Relaxed structures: Ir7Ni

Biaxial strain was applied to Ir7Ni in the (100) plane. Positive strain is tensile. Indices refer to the conventional cell of the ordered crystal (C2/m). On the cubic axes of the simpler crystal in which Ni and Ir aren't told apart, (100) is of the type {111}. The atoms and the rest of the lattice relaxed, so that the only stress is the imposed one.

Ir7Ni (C2/m), relaxed in TPSS (VASP):
{"group": "C2/m", "cell": {"a": 9.369, "b": 5.408, "c": 4.671, "beta": 109.49}, "sites": [["Ir", "2c", 0, 0, 0.5], ["Ir", "4f", 0.25, 0.25, 0.5], ["Ir", "4g", 0, 0.2526, 0], ["Ir", "4i", 0.2495, 0, 0.9983], ["Ni", "2d", 0, 0.5, 0.5]]}

Ir7Ni (C2/m), -1.2% biaxial strain in the (100) plane, relaxed in PBEsol (VASP):
{"group": "C2/m", "cell": {"a": 9.362, "b": 5.311, "c": 4.59, "beta": 109.15}, "sites": [["Ir", "2c", 0, 0, 0.5], ["Ir", "4f", 0.25, 0.25, 0.5], ["Ir", "4g", 0, 0.2533, 0], ["Ir", "4i", 0.2489, 0, 0.9981], ["Ni", "2d", 0, 0.5, 0.5]]}

Ir7Ni (C2/m), +1.2% biaxial strain in the (100) plane, relaxed in PBEsol (VASP):
{"group": "C2/m", "cell": {"a": 9.275, "b": 5.44, "c": 4.701, "beta": 109.83}, "sites": [["Ir", "2c", 0, 0, 0.5], ["Ir", "4f", 0.25, 0.25, 0.5], ["Ir", "4g", 0, 0.2516, 0], ["Ir", "4i", 0.2499, 0, 0.9977], ["Ni", "2d", 0, 0.5, 0.5]]}

Ir7Ni (C2/m), +2.4% biaxial strain in the (100) plane, relaxed in PBEsol (VASP):
{"group": "C2/m", "cell": {"a": 9.234, "b": 5.505, "c": 4.757, "beta": 110.17}, "sites": [["Ir", "2c", 0, 0, 0.5], ["Ir", "4f", 0.25, 0.25, 0.5], ["Ir", "4g", 0, 0.2505, 0], ["Ir", "4i", 0.2496, 0.5, 0.0028], ["Ni", "2d", 0, 0.5, 0.5]]}

Ir7Ni (C2/m), +2.4% biaxial strain in the (100) plane, relaxed in TPSS (VASP):
{"group": "C2/m", "cell": {"a": 9.289, "b": 5.538, "c": 4.783, "beta": 110.16}, "sites": [["Ir", "2c", 0, 0, 0.5], ["Ir", "4f", 0.25, 0.25, 0.5], ["Ir", "4g", 0, 0.2507, 0], ["Ir", "4i", 0.2496, 0.5, 0.0024], ["Ni", "2d", 0, 0.5, 0.5]]}

Ir7Ni (C2/m), +2.4% biaxial strain in the (100) plane, other dimensions held, relaxed in PBEsol (VASP):
{"group": "C2/m", "cell": {"a": 9.343, "b": 5.505, "c": 4.757, "beta": 109.92}, "sites": [["Ir", "2c", 0, 0, 0.5], ["Ir", "4f", 0.25, 0.25, 0.5], ["Ir", "4g", 0, 0.2509, 0], ["Ir", "4i", 0.2497, 0, 0.9963], ["Ni", "2d", 0, 0.5, 0.5]]}
